Tetragonal HfTiMnCo from first principles

This crystal was built from HfTiMnRh (P4mm) by replacing Rh by Ni, then replacing Ni by Co.

The geometry is from r2SCAN (our DFT code, 500 eV cutoff) under symmetry constraints. Single-point runs followed with RPA@r2SCAN (VASP). Values from the hybrid HSE06 (our DFT code) and PBEsol (our DFT code) follow a separate relaxation.

Computing times, on virtual CPUs of a shared AMD EPYC server
Method | k-points | One run
r2SCAN (our DFT code) | 12×12×6 | 50 s on 1 CPU
PBEsol (our DFT code) | 12×12×6 | 41 s on 1 CPU
r2SCAN+rVV10 (our DFT code) | 12×12×6 | 90 s on 1 CPU
OFR2 (VASP) | 12×12×6 | not given
HSE03 (our DFT code) | 10×10×5 | 46 s on 4 CPUs
HSE06 (our DFT code) | 10×10×5 | 46 s on 4 CPUs
RPA@r2SCAN (VASP) | n/a | not given
One run is the wall time to compute the 4-atom cell from scratch, at fixed geometry with those k-points, plus any analysis of its bands, orbitals and charges, which differs between methods. The RPA's time for a cell covers about twenty starts of its program, on the primitive cell and several k-meshes, which count as one run.

The properties listed below are for a state with no moment on Co or Mn. The formation energy's elemental references include antiferromagnetic fcc Mn. The RPA's numerical error is about 5 meV per atom in a crystal with a clear gap and 15 in one without, or at times three times that, so it doesn't resolve smaller differences. Its formation energies count from magnetic elements whose own energies can be 0.1 to 0.2 eV per atom off. HSE06 tends to make a metal's bands too wide and its moments too large, so a GGA is often nearer to measurement. The density of states is a broadened average over interpolated bands, and can be 20% or more from the value at the Fermi level itself.

Tetragonal, P4mm (No. 99), with a = 3.053 Å, c = 6.069 Å
Ti 1a (0, 0, 0.481)
Mn 1b (1/2, 1/2, 0.253)
Co 1b (1/2, 1/2, 0.728)
Hf 1a (0, 0, 0.991)

At 0 K, r2SCAN finds no imaginary vibration at the zone centre.

Property | Method and value
Formation energy (eV/atom) | r2SCAN gives −0.206, HSE06 gives 0.126, PBEsol gives −0.347, RPA@r2SCAN gives −0.287
Volume per atom (Å³) | r2SCAN gives 14.15, HSE06 gives 14.18, PBEsol gives 13.82
Bulk modulus (GPa) | PBEsol gives 188
Density of states at E_F (states/eV per atom) | r2SCAN gives 0.43, HSE06 gives 0.26, PBEsol gives 0.58
Shear modulus (GPa) | PBEsol gives 74
Debye temperature from elasticity (K) | PBEsol gives 373
Highest phonon at Γ (cm⁻¹) | r2SCAN gives 319, HSE06 gives 336, PBEsol gives 308

It has no band gap in r2SCAN, and the states at the Fermi level are mainly Co d and Mn d. It has none in HSE03 or HSE06 either.